Relaxed structures: Co2NiB

In Co2NiB, one Ni atom in 8 was replaced by Fe, Cu or Pd. All runs used one cell of 32 atoms, in which the atoms and the lattice relaxed.

Co2NiB (C2), spin-polarized, relaxed in PBEsol:
{"group": "C2", "cell": {"a": 11.818, "b": 4.101, "c": 8.355, "beta": 134.98}, "sites": [["B", "4c", 0.0334, 0.4866, 0.3277], ["B", "4c", 0.2058, 0.0136, 0.7393], ["Co", "4c", 0.0231, 0.9848, 0.3837], ["Co", "4c", 0.0852, 0.7569, 0.981], ["Co", "4c", 0.1042, 0.2429, 0.1894], ["Co", "4c", 0.1394, 0.5156, 0.6624], ["Ni", "4c", 0.1808, 0.2625, 0.9656], ["Ni", "4c", 0.2152, 0.7373, 0.3961]]}

Co2NiB (started in C2), spin-polarized, relaxed in r2SCAN (doubtful):
32
Lattice="-4.2017 4.2035 2.0711 4.2007 4.2027 2.0708 0.0003 0 -8.2837" pbc="T T T"
Ni -1.512 1.813 -7.188
B 0.295 2.469 -6.269
Co -1.178 4.004 -6.154
Co 3.315 3.49 -5.219
Co -3.315 4.916 -5.219
Co -0.712 0.886 -5.135
Co 0.198 3.025 -4.202
Co -0.199 5.381 -4.201
B -1.734 3.908 -4.086
B 1.733 4.498 -4.086
Ni 2.388 2.69 -3.166
Ni -2.389 5.716 -3.165
Ni -1.512 1.813 -3.046
Ni 1.512 6.593 -3.046
B 0.295 2.469 -2.127
B -0.296 5.937 -2.128
Co -1.178 4.004 -2.013
Co 1.177 4.402 -2.012
Co 3.315 3.49 -1.078
Co -3.316 4.916 -1.078
Co -0.712 0.886 -0.993
Co 0.712 7.52 -0.992
Co 0.197 3.025 -0.06
Co -0.199 5.381 -0.06
B -1.734 3.909 0.056
B 1.733 4.498 0.056
Ni 2.388 2.69 0.976
Ni -2.389 5.716 0.976
Ni 1.512 6.593 1.095
B -0.296 5.938 2.014
Co 1.177 4.402 2.13
Co 0.712 7.52 3.149

Fe substituting for Ni in Co2NiB (C2), 1 in 8, spin-polarized, relaxed in PBEsol:
32
Lattice="-4.1931 4.1742 2.0444 4.1859 4.1633 2.0518 -0.0072 0.0104 -8.2136" pbc="T T T"
Ni -1.528 1.819 -7.143
B 0.261 2.456 -6.206
Co -1.172 4.006 -6.085
Co 3.297 3.445 -5.168
Co -3.332 4.893 -5.17
Co -0.715 0.879 -5.111
Co 0.194 3.024 -4.174
Co -0.205 5.356 -4.173
B -1.728 3.892 -4.055
B 1.728 4.455 -4.058
Ni 2.373 2.662 -3.131
Ni -2.397 5.669 -3.137
Ni -1.512 1.809 -3.04
Ni 1.507 6.547 -3.038
B 0.281 2.461 -2.115
B -0.293 5.895 -2.116
Co -1.175 3.98 -1.988
Co 1.158 4.371 -1.993
Co -3.336 4.878 -1.073
Co -0.712 0.879 -1.007
Co 3.288 3.438 -1.034
Co 0.71 7.482 -1.007
Co 0.206 3.011 -0.052
Co -0.217 5.341 -0.08
B 1.704 4.493 0.04
B -1.727 3.882 0.052
Fe 2.383 2.661 0.981
Ni -2.41 5.666 0.958
Ni 1.505 6.532 1.067
B -0.257 5.874 1.985
Co 1.181 4.339 2.1
Co 0.708 7.474 3.095

Fe substituting for Ni in Co2NiB (C2), 1 in 8, spin-polarized, relaxed in r2SCAN (doubtful):
32
Lattice="-4.227 4.1992 2.0641 4.2216 4.1934 2.0649 -0.0008 0.0119 -8.2825" pbc="T T T"
Ni -1.525 1.833 -7.2
B 0.268 2.467 -6.255
Co -1.188 4.037 -6.148
Co 3.33 3.475 -5.209
Co -3.34 4.924 -5.216
Co -0.707 0.889 -5.145
Co 0.204 3.036 -4.21
Co -0.199 5.384 -4.211
B -1.744 3.902 -4.081
B 1.76 4.489 -4.108
Ni 2.384 2.688 -3.159
Ni -2.402 5.696 -3.161
Ni -1.505 1.828 -3.069
Ni 1.524 6.59 -3.068
B 0.302 2.469 -2.136
B -0.31 5.942 -2.146
Co -1.18 3.998 -2.01
Co 1.181 4.414 -2.015
Co -3.356 4.903 -1.096
Co -0.71 0.902 -0.997
Co 3.299 3.461 -1.045
Co 0.713 7.505 -1.004
Co -0.24 5.379 -0.071
Co 0.223 3.036 -0.044
B 1.723 4.576 0.044
B -1.748 3.888 0.05
Fe 2.406 2.677 0.999
Ni -2.431 5.695 0.957
Ni 1.514 6.578 1.07
B -0.241 5.917 2
Co 1.18 4.373 2.102
Co 0.715 7.522 3.126

Cu substituting for Ni in Co2NiB (C2), 1 in 8, spin-polarized, relaxed in PBEsol:
32
Lattice="-4.1893 4.192 2.0517 4.1785 4.1847 2.0444 0.0071 0.0025 -8.1975" pbc="T T T"
Ni -1.52 1.804 -7.121
B 0.251 2.459 -6.189
Co -1.169 4 -6.085
Co -0.71 0.872 -5.094
Co 3.33 3.485 -5.119
Co -3.315 4.907 -5.145
Co 0.191 3.019 -4.166
Co -0.172 5.346 -4.178
B 1.722 4.456 -4.055
B -1.717 3.919 -4.044
Ni 2.369 2.672 -3.119
Ni -2.378 5.712 -3.12
Ni -1.505 1.81 -3.024
Ni 1.51 6.576 -3.023
B 0.286 2.469 -2.102
B -0.298 5.915 -2.121
Co -1.166 3.995 -1.989
Co 1.163 4.389 -1.984
Co 3.31 3.466 -1.059
Co -3.318 4.902 -1.057
Co -0.708 0.878 -0.994
Co 0.708 7.504 -0.998
Co 0.19 3.03 -0.054
Co -0.212 5.36 -0.073
B 1.701 4.514 0.045
B -1.724 3.905 0.053
Cu 2.394 2.665 0.979
Ni -2.395 5.697 0.972
Ni 1.509 6.569 1.068
B -0.249 5.894 1.981
Co 1.155 4.369 2.097
Co 0.707 7.509 3.095

Cu substituting for Ni in Co2NiB (C2), 1 in 8, spin-polarized, relaxed in r2SCAN (doubtful):
32
Lattice="-4.218 4.2055 2.0753 4.2115 4.2047 2.0637 0.0114 -0.0003 -8.2775" pbc="T T T"
Ni -1.507 1.807 -7.188
B 0.272 2.461 -6.251
Co -1.172 4.006 -6.153
Co 3.351 3.505 -5.201
Co -3.321 4.913 -5.211
Co -0.708 0.885 -5.129
Co 0.205 3.026 -4.194
Co -0.191 5.365 -4.195
B -1.738 3.911 -4.076
B 1.74 4.505 -4.08
Ni 2.395 2.696 -3.163
Ni -2.399 5.725 -3.153
Ni -1.503 1.818 -3.051
Ni 1.52 6.599 -3.054
B 0.3 2.473 -2.118
B -0.303 5.94 -2.13
Co -1.174 4.004 -2.011
Co 1.178 4.41 -2.008
Co 3.329 3.491 -1.083
Co -3.326 4.915 -1.072
Co -0.708 0.891 -0.994
Co 0.712 7.518 -0.997
Co 0.201 3.039 -0.051
Co -0.219 5.378 -0.06
B 1.719 4.554 0.048
B -1.739 3.902 0.056
Cu 2.412 2.681 0.982
Ni -2.401 5.719 0.978
Ni 1.52 6.59 1.081
B -0.251 5.921 2.001
Co 1.172 4.388 2.128
Co 0.712 7.52 3.135

Pd substituting for Ni in Co2NiB (C2), 1 in 8, spin-polarized, relaxed in PBEsol:
32
Lattice="-4.2206 4.1723 2.0579 4.2341 4.1848 2.0599 -0.002 0.0077 -8.2514" pbc="T T T"
Ni -1.521 1.813 -7.165
B 0.24 2.472 -6.229
Co -1.178 4.025 -6.117
Co 1.168 4.399 -6.081
Co -3.377 4.869 -5.193
Co -0.726 0.864 -5.136
Co 3.358 3.476 -5.135
Co 0.197 3.007 -4.205
B -1.728 3.9 -4.067
B 1.752 4.463 -4.063
Co -0.152 5.32 -4.125
Ni 2.386 2.66 -3.157
Ni -1.509 1.807 -3.054
Ni -2.429 5.655 -3.139
Ni 1.56 6.571 -3.047
B 0.272 2.471 -2.128
B -0.263 5.901 -2.106
Co -1.166 3.999 -2.002
Co 1.185 4.376 -1.984
Co 3.376 3.473 -1.136
Co -3.351 4.88 -1.088
Co -0.709 0.886 -1.011
Co 0.734 7.48 -1.02
Co 0.154 3.024 -0.088
Co -0.205 5.357 -0.057
B -1.735 3.898 0.047
B 1.715 4.545 0.045
Ni -2.445 5.661 0.921
Pd 2.421 2.65 0.956
Ni 1.56 6.559 1.064
B -0.165 5.89 1.992
Co 0.766 7.494 3.119

Pd substituting for Ni in Co2NiB (C2), 1 in 8, spin-polarized, relaxed in r2SCAN (doubtful):
32
Lattice="-4.2435 4.195 2.08 4.2576 4.2097 2.0786 0.0013 0.0108 -8.3392" pbc="T T T"
Ni -1.526 1.828 -7.225
B 0.248 2.482 -6.288
Co -1.193 4.049 -6.189
Co -3.388 4.895 -5.262
Co -0.723 0.883 -5.174
Co 3.373 3.503 -5.213
Co 0.206 3.025 -4.236
Co -0.149 5.361 -4.173
B -1.744 3.913 -4.109
B 1.77 4.498 -4.106
Ni 2.41 2.683 -3.204
Ni -2.436 5.686 -3.182
Ni -1.512 1.819 -3.078
Ni 1.56 6.607 -3.069
B 0.284 2.474 -2.156
B -0.271 5.938 -2.131
Co -1.175 4.016 -2.035
Co 1.201 4.401 -2.018
Co 3.394 3.502 -1.155
Co -3.352 4.907 -1.112
Co -0.71 0.897 -1.005
Co 0.736 7.516 -1.018
Co 0.143 3.026 -0.08
Co -0.2 5.39 -0.055
B -1.756 3.921 0.044
B 1.736 4.583 0.036
Ni -2.45 5.696 0.919
Pd 2.429 2.669 0.954
Ni 1.567 6.598 1.083
B -0.176 5.931 1.999
Co 1.182 4.425 2.178
Co 0.768 7.527 3.167
